Monoclinic Hf2TiMoO8 from first principles

This crystal was built from Hf2TiVO8 (P2/m; itself made from TiO2 by substitution) by replacing V by Mo.

Method
PBE: plane-wave DFT (VASP), gave the structure
SevenNet-l3i5: machine-learned potential, relaxed for itself

Computing times, on virtual CPUs of a shared server
Method | k-points | One run
PBE (VASP) | 7×10×3 | 3.4 min on 8 CPUs
SevenNet-l3i5 | n/a | 1.4 s on 1 CPU
One run is the wall time to compute the 12-atom cell from scratch, at fixed geometry with those k-points, plus any analysis of its bands, orbitals and charges, which differs between methods.

A machine-learned potential finds that this structure, once disturbed, distorts and gains at least 8 meV per atom. PBE often misses the gap of magnetic compounds like this one. The spins were started parallel, and another order may lie lower.

Structure
The crystal is monoclinic (P2/m). Its primitive cell in POSCAR format:
Hf2TiMoO8
1.0
-0.047 0 -4.7555
0 3.1691 0
9.5111 0 -0.0259
O Ti Mo Hf
8 1 1 2
Direct
0.3122 0.5 0.0928
0.2059 0 0.8525
0.7941 0 0.1475
0.6878 0.5 0.9072
0.3109 0.5 0.5952
0.1959 0 0.3482
0.8041 0 0.6518
0.6891 0.5 0.4048
0.5 0 0
0.5 0 0.5
0.0011 0.5 0.7542
0.9989 0.5 0.2458

Hf has 6 O at 2.08 to 2.12 Å; Ti has 6 O at 1.97 to 2.02 Å; Mo has 6 O at 2.04 Å.

Stability
At 0 K, SevenNet-l3i5 finds it unstable, with imaginary vibration at the zone centre (down to 243i cm⁻¹).

Properties
Property | PBE | SevenNet-l3i5
Formation energy (eV/atom) | −2.931 | n/a
Spin moment per atom (μB) | 0.17 | n/a
Volume per atom (Å³) | 11.95 | 12.07

It has no band gap in PBE.